Relaxed structures: SnVF5

In SnVF5, the spins of the V atoms were started parallel, alternating in sign from one plane of V to the next, or absent. Indices refer to the conventional cell of the ordered crystal (Immm). The atoms, the lattice and the sizes of the moments relaxed in each state.

SnVF5 (Immm), spins ferromagnetic, unstable to distortion according to a learned potential, relaxed in PBEsol:
{"group": "Immm", "cell": {"a": 3.867, "b": 6.909, "c": 8.396}, "sites": [["F", "2d", 0, 0.5, 0], ["F", "4h", 0, 0.2836, 0.5], ["F", "4i", 0, 0, 0.2732], ["Sn", "2a", 0, 0, 0], ["V", "2c", 0, 0, 0.5]]}

SnVF5 (Immm), spins alternating (001) planes, relaxed in r2SCAN:
{"group": "Immm", "cell": {"a": 3.911, "b": 6.898, "c": 8.439}, "sites": [["F", "2d", 0, 0.5, 0], ["F", "4h", 0, 0.2892, 0.5], ["F", "4i", 0, 0, 0.2766], ["Sn", "2a", 0, 0, 0], ["V", "2c", 0, 0, 0.5]]}

SnVF5 (Immm), spins alternating (001) planes, relaxed in PBEsol:
{"group": "Immm", "cell": {"a": 3.866, "b": 6.908, "c": 8.396}, "sites": [["F", "2d", 0, 0.5, 0], ["F", "4h", 0, 0.2835, 0.5], ["F", "4i", 0, 0, 0.2731], ["Sn", "2a", 0, 0, 0], ["V", "2c", 0, 0, 0.5]]}

SnVF5 (Immm), spins alternating (110) planes, relaxed in r2SCAN:
{"group": "Immm", "cell": {"a": 3.994, "b": 6.743, "c": 8.411}, "sites": [["F", "2d", 0, 0.5, 0], ["F", "4h", 0, 0.2873, 0.5], ["F", "4i", 0, 0, 0.2743], ["Sn", "2a", 0, 0, 0], ["V", "2c", 0, 0, 0.5]]}

SnVF5 (started in Immm), spins alternating (110) planes, relaxed in PBEsol:
{"group": "C2/m", "cell": {"a": 7.881, "b": 8.398, "c": 3.916, "beta": 119.77}, "sites": [["F", "2d", 0, 0.5, 0.5], ["F", "4g", 0, 0.2755, 0], ["F", "4i", 0.2134, 0, 0.7133], ["Sn", "2a", 0, 0, 0], ["V", "2b", 0, 0.5, 0]]}

SnVF5 (Immm), no spin, relaxed in r2SCAN:
{"group": "Immm", "cell": {"a": 3.868, "b": 6.885, "c": 8.415}, "sites": [["F", "2d", 0, 0.5, 0], ["F", "4h", 0, 0.2841, 0.5], ["F", "4i", 0, 0, 0.2753], ["Sn", "2a", 0, 0, 0], ["V", "2c", 0, 0, 0.5]]}

SnVF5 (Immm), no spin, relaxed in PBEsol:
{"group": "Immm", "cell": {"a": 3.83, "b": 6.928, "c": 8.392}, "sites": [["F", "2d", 0, 0.5, 0], ["F", "4h", 0, 0.2821, 0.5], ["F", "4i", 0, 0, 0.2746], ["Sn", "2a", 0, 0, 0], ["V", "2c", 0, 0, 0.5]]}
